Triclinic VSeSN3Cl2 from first principles

VSeSN3Cl2 was modelled from VS2N3Cl2 (P-1) by replacing 50% of the S by Se in an ordered pattern.

Method
r2SCAN+D3(BJ): meta-GGA DFT (VASP), gave the structure
HSE06+D3: hybrid DFT (VASP), relaxed for itself

Computing times, on virtual CPUs of a shared Intel Xeon server
Method | k-points | One run
r2SCAN+D3(BJ) (VASP) | 4×4×3 | not given
r2SCAN+D3(BJ) (GPAW) | 4×4×3 | 35 min on 8 CPUs
r2SCAN (VASP) | 4×4×3 | not given
HSE06+D3 (VASP) | 3×3×2 | not given
M05 (VASP) | 3×2×2 | not given
One run is the wall time to compute the 16-atom cell from scratch, at fixed geometry with those k-points, plus any analysis of its bands, orbitals and charges, which differs between methods. Semilocal runs correct the energies, forces and stresses of HSE06+D3 (VASP) for a coarse k-mesh, and a single run's time leaves them out.

The formation energy's elemental references include the S8 molecule. HSE06+D3 (VASP): In tests on layered crystals, this functional mostly had a layer's own lattice within 1%, but put the layers 2 to 3% too far apart. The HSE06+D3 k-mesh is coarse, which can put its gap about 0.05 eV off.

Structure
The crystal is triclinic (P-1). Its primitive cell in extended XYZ format, in Å:
16
Lattice="5.6539 -0.0166 0.0796 -0.9224 6.9892 -0.1917 -1.1736 -1.1104 7.5501" pbc="T T T"
N -1.663 4.274 6.845
N 5.221 1.588 0.593
N -1.255 5.766 4.67
N 4.813 0.096 2.768
N 1.323 1.681 2.633
N 2.235 4.182 4.805
S -0.772 5.281 6.079
S 4.33 0.581 1.359
Se 1.086 2.389 1.041
Se 2.472 3.474 6.397
Cl -0.1 1.873 5.286
Cl 3.658 3.99 2.152
Cl 0.955 5.722 2.309
Cl 2.603 0.14 5.129
V 0.678 0.517 3.649
V 2.879 5.345 3.788

Properties
Band gap (eV): r2SCAN+D3(BJ) gives 0.88, HSE06+D3 gives 1.86
Formation energy (eV/atom): r2SCAN+D3(BJ) gives −0.345
Volume per atom (Å³): r2SCAN+D3(BJ) gives 18.61, HSE06+D3 gives 19.77
Harmonic-mean electron mass (m_e): r2SCAN+D3(BJ) gives 3.464

In r2SCAN+D3(BJ) the gap is indirect; the valence edge is mainly V d and Se p; the conduction edge is mainly V d. M05 typically makes a semiconductor's gap 0.8 eV too wide. The hybrid M05 in the program VASP disagrees on the band gap, giving 2.42 eV.

Stability
At 0 K, the machine-learned potential PET-OMat-S+D3(BJ) finds no imaginary vibration in a supercell of 32 atoms. Its r2SCAN+D3(BJ) energy of mixing from VS2N3Cl2 and VSe2N3Cl2 in the P-1 structure is −16 meV/atom.